Relaxed structures: TaNb4Si3

In TaNb4Si3, one Si atom in 12 (next to 8 Nb and 2 Si) was replaced by Ga, Ge or In. All runs used one cell of 32 atoms, in which the atoms and the lattice relaxed.

TaNb4Si3 (C2/c), relaxed in HSE06:
{"group": "C2/c", "cell": {"a": 11.202, "b": 9.983, "c": 5.085, "beta": 116.98}, "sites": [["Nb", "8f", 0.0758, 0.22, 0.576], ["Nb", "8f", 0.2201, 0.0758, 0.2201], ["Si", "4e", 0, 0.0001, 0.25], ["Si", "8f", 0.1642, 0.3358, 0.1642], ["Ta", "4e", 0, 0.4999, 0.75]]}

Ga substituting for Si (next to 8 Nb and 2 Si) in TaNb4Si3 (C2/c), 1 in 12, relaxed in r2SCAN:
32
Lattice="-5.0183 5.018 2.5505 5.0183 5.018 2.5505 0 -0.0004 -10.2011" pbc="T T T"
Nb 0.772 2.23 -7.674
Nb 2.812 4.253 -7.658
Si -1.641 3.373 -7.642
Ta 0 5.018 -6.375
Si 5.018 5.016 -6.385
Nb -0.768 2.232 -5.085
Si 1.646 3.376 -5.104
Nb -2.787 4.247 -5.12
Nb 2.79 5.789 -5.119
Si -1.643 6.657 -5.091
Nb 0.763 7.831 -5.109
Si -0.001 0.001 -3.816
Ga -5.017 5.018 -3.825
Ta 0.003 5.018 -3.825
Si -1.643 3.378 -2.56
Nb -0.768 7.803 -2.565
Nb 0.763 2.205 -2.541
Nb 2.79 4.247 -2.531
Nb -2.787 5.788 -2.53
Si 1.646 6.659 -2.547
Si 0 0 -1.275
Ta 0 5.018 -1.275
Nb -0.767 2.202 -0.005
Si 1.639 3.376 0.002
Nb -2.814 4.253 0.005
Nb 2.812 5.783 0.008
Si -1.641 6.662 -0.008
Nb 0.772 7.805 0.024
Ta -0.002 5.018 1.275
Nb -2.814 5.783 2.546
Si 1.639 6.66 2.549
Nb -0.767 7.834 2.555

Ga substituting for Si (next to 8 Nb and 2 Si) in TaNb4Si3 (C2/c), 1 in 12, relaxed in PBEsol:
32
Lattice="-4.99 4.9896 2.5337 4.99 4.9896 2.5337 0 0.0002 -10.1354" pbc="T T T"
Nb 0.768 2.22 -7.622
Si -1.637 3.35 -7.594
Nb 2.794 4.229 -7.608
Ga 0.001 0 -6.335
Ta 0 4.99 -6.334
Si 4.99 4.989 -6.341
Nb -0.764 2.221 -5.053
Si 1.642 3.352 -5.071
Nb -2.77 4.223 -5.086
Nb 2.772 5.758 -5.085
Si -1.64 6.625 -5.06
Nb 0.76 7.785 -5.076
Si 0 0.001 -3.794
Ta 0.003 4.99 -3.801
Nb 0.76 2.194 -2.526
Si -1.64 3.354 -2.542
Nb 2.772 4.222 -2.517
Nb -2.77 5.757 -2.516
Si 1.642 6.627 -2.531
Nb -0.764 7.758 -2.549
Si 0 0 -1.267
Ta 0 4.989 -1.267
Nb -0.764 2.193 -0.004
Si 1.635 3.352 0.002
Nb -2.795 4.228 0.004
Nb 2.794 5.751 0.006
Si -1.637 6.63 -0.008
Nb 0.768 7.759 0.021
Ta -0.002 4.99 1.267
Nb -2.795 5.751 2.529
Si 1.635 6.628 2.532
Nb -0.764 7.786 2.538

Ga substituting for Si (next to 8 Nb and 2 Si) in TaNb4Si3 (C2/c), 1 in 12, relaxed in HSE06:
32
Lattice="-5.0007 5.0002 2.5457 5.0007 5.0002 2.5457 0 -0.0002 -10.1823" pbc="T T T"
Nb 0.764 2.226 -7.663
Si -1.639 3.359 -7.627
Nb 2.799 4.242 -7.646
Ta 0 5.001 -6.363
Nb -0.761 2.229 -5.075
Si 1.644 3.361 -5.095
Nb -2.774 4.236 -5.113
Nb 2.776 5.765 -5.111
Si -1.641 6.637 -5.079
Nb 0.756 7.8 -5.101
Si -0.001 0.002 -3.81
Ga -4.999 5 -3.818
Ta 0.003 5 -3.818
Si -0.001 9.998 -3.827
Si -1.641 3.364 -2.557
Nb -0.761 7.771 -2.561
Nb 0.756 2.2 -2.536
Nb 2.776 4.236 -2.526
Nb -2.774 5.764 -2.524
Si 1.644 6.639 -2.541
Si 0.001 0 -1.273
Ta 0 4.999 -1.273
Nb -0.76 2.196 -0.005
Si 1.636 3.361 0.001
Nb -2.802 4.243 0.004
Nb 2.799 5.758 0.009
Si -1.639 6.642 -0.01
Nb 0.764 7.774 0.026
Ta -0.002 5 1.273
Nb -2.802 5.758 2.542
Si 1.636 6.64 2.544
Nb -0.76 7.804 2.55

Ge substituting for Si (next to 8 Nb and 2 Si) in TaNb4Si3 (C2/c), 1 in 12, relaxed in r2SCAN:
32
Lattice="-5.015 5.0148 2.5527 5.015 5.0148 2.5527 0 -0.0005 -10.2097" pbc="T T T"
Nb 0.767 2.221 -7.676
Si -1.643 3.371 -7.652
Nb 2.807 4.248 -7.664
Ge 0 0 -6.381
Ta -0.001 5.013 -6.38
Nb -0.767 2.224 -5.091
Si 1.645 3.371 -5.106
Nb -2.791 4.247 -5.121
Nb 2.794 5.78 -5.122
Si -1.642 6.656 -5.099
Nb 0.765 7.821 -5.112
Si 0 10.027 -3.86
Si 0 0.002 -3.796
Ta 0.003 5.014 -3.828
Si -1.642 3.373 -2.558
Si 1.645 6.658 -2.551
Nb -0.767 7.805 -2.566
Nb 0.765 2.208 -2.545
Nb 2.794 4.249 -2.535
Nb -2.791 5.782 -2.536
Si 0 0 -1.276
Ta -0.001 5.016 -1.277
Nb -0.765 2.205 -0.002
Si 1.641 3.374 0.001
Nb -2.81 4.25 0.003
Nb 2.807 5.781 0.007
Si -1.643 6.658 -0.005
Nb 0.767 7.808 0.02
Ta -0.002 5.015 1.276
Nb -2.81 5.78 2.55
Si 1.641 6.656 2.552
Nb -0.765 7.825 2.555

Ge substituting for Si (next to 8 Nb and 2 Si) in TaNb4Si3 (C2/c), 1 in 12, relaxed in PBEsol:
32
Lattice="-4.9863 4.986 2.5366 4.9863 4.986 2.5366 0 0.0002 -10.1467" pbc="T T T"
Nb 0.764 2.21 -7.627
Si -1.639 3.347 -7.606
Nb 2.789 4.223 -7.616
Ge 0 0 -6.342
Ta -0.001 4.985 -6.341
Nb -0.763 2.213 -5.06
Si 1.64 3.347 -5.075
Nb -2.774 4.222 -5.088
Nb 2.777 5.749 -5.089
Si -1.638 6.623 -5.069
Nb 0.761 7.774 -5.08
Si 0 0.002 -3.776
Ta 0.003 4.986 -3.805
Si 0 9.97 -3.834
Nb -0.763 7.759 -2.55
Nb 0.761 2.198 -2.53
Si -1.638 3.349 -2.542
Nb 2.777 4.223 -2.521
Nb -2.774 5.75 -2.522
Si 1.64 6.625 -2.536
Si 0 0 -1.268
Ta -0.001 4.987 -1.269
Nb -0.762 2.195 -0.002
Si 1.636 3.35 0.001
Nb -2.791 4.225 0.002
Nb 2.789 5.749 0.006
Si -1.639 6.625 -0.004
Nb 0.764 7.762 0.017
Ta -0.001 4.986 1.268
Nb -2.791 5.747 2.534
Si 1.636 6.622 2.536
Nb -0.762 7.777 2.539

Ge substituting for Si (next to 8 Nb and 2 Si) in TaNb4Si3 (C2/c), 1 in 12, relaxed in HSE06:
32
Lattice="-4.9969 4.9968 2.548 4.9969 4.9968 2.548 0 -0.0012 -10.1897" pbc="T T T"
Nb 0.76 2.215 -7.662
Si -1.641 3.354 -7.636
Nb 2.794 4.237 -7.649
Ge 0 -0.001 -6.369
Ta -0.001 4.995 -6.367
Nb -0.76 2.219 -5.081
Si 1.643 3.354 -5.096
Nb -2.778 4.236 -5.111
Nb 2.781 5.755 -5.111
Si -1.641 6.636 -5.088
Nb 0.758 7.789 -5.101
Si -0.001 0.002 -3.791
Ta 0.003 4.996 -3.821
Si -0.001 9.99 -3.85
Si -1.641 3.356 -2.553
Nb -0.76 7.773 -2.56
Nb 0.758 2.203 -2.54
Nb 2.781 4.237 -2.53
Nb -2.778 5.757 -2.531
Si 1.643 6.638 -2.545
Si 0.001 0 -1.274
Ta -0.001 4.997 -1.274
Nb -0.758 2.199 -0.002
Si 1.639 3.357 0.001
Nb -2.797 4.239 0.002
Nb 2.794 5.756 0.008
Si -1.641 6.638 -0.005
Nb 0.76 7.778 0.02
Ta -0.001 4.997 1.274
Nb -2.797 5.754 2.547
Si 1.639 6.636 2.547
Nb -0.758 7.794 2.55

In substituting for Si (next to 8 Nb and 2 Si) in TaNb4Si3 (C2/c), 1 in 12, relaxed in r2SCAN:
32
Lattice="-5.0359 5.0381 2.5732 5.0359 5.0381 2.5732 0 -0.0072 -10.2787" pbc="T T T"
Nb 0.788 2.283 -7.791
Si -1.645 3.381 -7.695
Nb 2.818 4.261 -7.727
Ta 0.001 5.029 -6.42
Nb -2.747 4.248 -5.202
Nb 2.747 5.821 -5.216
Nb 0.764 7.852 -5.16
Nb -0.779 2.293 -5.079
Si 1.657 3.385 -5.14
Si -1.647 6.672 -5.125
Ta 0.008 5.034 -3.851
In 5.032 5.034 -3.851
Si 0.001 10.067 -3.91
Si 0.001 0.001 -3.792
Si -1.647 3.396 -2.577
Si 1.657 6.682 -2.562
Nb -0.779 7.774 -2.623
Nb 0.764 2.216 -2.542
Nb 2.747 4.246 -2.486
Nb -2.747 5.819 -2.5
Si 0 -0.001 -1.285
Ta 0.001 5.038 -1.282
Nb -0.771 2.209 -0.014
Si 1.637 3.394 0.006
Nb -2.823 4.268 0.022
Nb 2.818 5.806 0.025
Si -1.645 6.687 -0.006
Nb 0.788 7.784 0.089
Ta -0.005 5.037 1.288
Nb -2.823 5.806 2.555
Si 1.637 6.681 2.571
Nb -0.771 7.865 2.591

In substituting for Si (next to 8 Nb and 2 Si) in TaNb4Si3 (C2/c), 1 in 12, relaxed in PBEsol:
32
Lattice="-5.0074 5.0088 2.5545 5.0074 5.0088 2.5545 0 -0.005 -10.2083" pbc="T T T"
Nb 0.785 2.274 -7.732
Nb 2.8 4.239 -7.672
Si -1.64 3.358 -7.646
Si -5.007 5.003 -6.434
Ta 0 5.002 -6.378
Nb -2.731 4.224 -5.166
Nb 2.73 5.79 -5.175
Si 1.651 3.362 -5.106
Si -1.643 6.64 -5.094
Nb 0.76 7.807 -5.123
Nb -0.775 2.28 -5.046
Si 0.001 0 -3.772
Ta 0.007 5.006 -3.826
In 5.004 5.006 -3.826
Si -1.643 3.371 -2.558
Nb -0.775 7.731 -2.606
Nb 0.76 2.205 -2.528
Nb 2.73 4.221 -2.476
Nb -2.731 5.787 -2.485
Si 1.651 6.649 -2.546
Si 0 -0.001 -1.276
Ta 0 5.009 -1.273
Nb -0.768 2.201 -0.012
Si 1.634 3.369 0.006
Nb -2.803 4.242 0.019
Nb 2.8 5.772 0.021
Si -1.64 6.653 -0.006
Nb 0.785 7.737 0.08
Ta -0.005 5.008 1.278
Nb -2.803 5.774 2.538
Si 1.634 6.647 2.551
Nb -0.768 7.816 2.569

In substituting for Si (next to 8 Nb and 2 Si) in TaNb4Si3 (C2/c), 1 in 12, relaxed in HSE06:
32
Lattice="-5.0179 5.0208 2.569 5.0179 5.0208 2.569 0 -0.0095 -10.2572" pbc="T T T"
Nb 0.78 2.274 -7.781
Si -1.643 3.363 -7.674
Nb 2.805 4.247 -7.712
Ta 0.001 5.01 -6.405
Nb -2.734 4.236 -5.19
Nb 2.736 5.794 -5.21
Nb -0.772 2.287 -5.068
Si 1.656 3.367 -5.128
Si -1.645 6.65 -5.108
Nb 0.757 7.819 -5.148
Si 0.001 10.027 -3.897
Si 0.001 0.002 -3.787
Ta 0.009 5.015 -3.842
In 5.013 5.015 -3.842
Si -1.645 3.38 -2.575
Si 1.656 6.663 -2.556
Nb -0.772 7.743 -2.616
Nb 0.757 2.211 -2.536
Nb 2.736 4.236 -2.474
Nb -2.734 5.794 -2.494
Si 0 -0.001 -1.282
Ta 0.001 5.02 -1.279
Nb -0.763 2.202 -0.014
Si 1.634 3.379 0.006
Nb -2.812 4.258 0.021
Nb 2.805 5.782 0.028
Si -1.643 6.667 -0.009
Nb 0.78 7.756 0.097
Ta -0.005 5.02 1.287
Nb -2.812 5.781 2.553
Si 1.634 6.66 2.567
Nb -0.763 7.838 2.587
